Relaxed structures: NbCr2C2N

In NbCr2C2N, a fraction x of the Nb atoms was replaced by Ta. Every composition used one cell of 12 atoms with 2 of these sites, and the atoms and the lattice relaxed.

NbCr2C2N (Amm2), relaxed in r2SCAN (our DFT code):
{"group": "Amm2", "cell": {"a": 2.694, "b": 8.397, "c": 4.869}, "sites": [["C", "4e", 0.5, 0.1774, 0.8455], ["Cr", "4d", 0, 0.1663, 0.1659], ["N", "2b", 0.5, 0, 0.314], ["Nb", "2a", 0, 0, 0.663]]}

NbCr2C2N (Amm2), relaxed in rMS-RPBEl (VASP):
{"group": "Amm2", "cell": {"a": 2.703, "b": 8.395, "c": 4.867}, "sites": [["C", "4e", 0.5, 0.1769, 0.8452], ["Cr", "4d", 0, 0.1665, 0.166], ["N", "2b", 0.5, 0, 0.3151], ["Nb", "2a", 0, 0, 0.6627]]}

TaNbCr4C4N2 (Imm2), relaxed in PBEsol (our DFT code):
{"group": "Imm2", "cell": {"a": 5.374, "b": 8.335, "c": 4.831}, "sites": [["C", "8e", 0.2498, 0.1776, 0.8449], ["Cr", "4d", 0, 0.1661, 0.1667], ["Cr", "4d", 0, 0.3342, 0.6657], ["N", "4c", 0.249, 0, 0.3145], ["Nb", "2b", 0, 0.5, 0.1629], ["Ta", "2a", 0, 0, 0.6634]]}

TaNbCr4C4N2 (Imm2), relaxed in rMS-RPBEl (VASP):
{"group": "Imm2", "cell": {"a": 5.413, "b": 8.396, "c": 4.861}, "sites": [["C", "8e", 0.2498, 0.1764, 0.8445], ["Cr", "4d", 0, 0.1668, 0.1664], ["Cr", "4d", 0, 0.3335, 0.6654], ["N", "4c", 0.2491, 0, 0.3163], ["Nb", "2b", 0, 0.5, 0.1627], ["Ta", "2a", 0, 0, 0.6631]]}

TaNbCr4C4N2 (Imm2), relaxed in HSE06 (our DFT code):
{"group": "Imm2", "cell": {"a": 5.367, "b": 8.322, "c": 4.815}, "sites": [["C", "8e", 0.2496, 0.3229, 0.654], ["Cr", "4d", 0, 0.1669, 0.8339], ["Cr", "4d", 0, 0.3334, 0.335], ["N", "4c", 0.2492, 0, 0.6855], ["Nb", "2b", 0, 0.5, 0.8377], ["Ta", "2a", 0, 0, 0.3373]]}

TaCr2C2N (Amm2), relaxed in r2SCAN (our DFT code):
{"group": "Amm2", "cell": {"a": 2.702, "b": 8.395, "c": 4.852}, "sites": [["C", "4e", 0.5, 0.1761, 0.8437], ["Cr", "4d", 0, 0.1667, 0.1658], ["N", "2b", 0.5, 0, 0.3174], ["Ta", "2a", 0, 0, 0.6634]]}

TaCr2C2N (Amm2), relaxed in PBEsol (our DFT code):
{"group": "Amm2", "cell": {"a": 2.691, "b": 8.336, "c": 4.825}, "sites": [["C", "4e", 0.5, 0.1771, 0.8443], ["Cr", "4d", 0, 0.1661, 0.1662], ["N", "2b", 0.5, 0, 0.3158], ["Ta", "2a", 0, 0, 0.6634]]}

TaCr2C2N (Amm2), relaxed in rMS-RPBEl (VASP):
{"group": "Amm2", "cell": {"a": 2.71, "b": 8.398, "c": 4.854}, "sites": [["C", "4e", 0.5, 0.176, 0.8439], ["Cr", "4d", 0, 0.1668, 0.1659], ["N", "2b", 0.5, 0, 0.3173], ["Ta", "2a", 0, 0, 0.6632]]}

TaCr2C2N (Amm2), relaxed in HSE06 (our DFT code):
{"group": "Amm2", "cell": {"a": 2.688, "b": 8.328, "c": 4.811}, "sites": [["C", "4e", 0.5, 0.1767, 0.8454], ["Cr", "4d", 0, 0.1669, 0.1654], ["N", "2b", 0.5, 0, 0.3155], ["Ta", "2a", 0, 0, 0.6628]]}
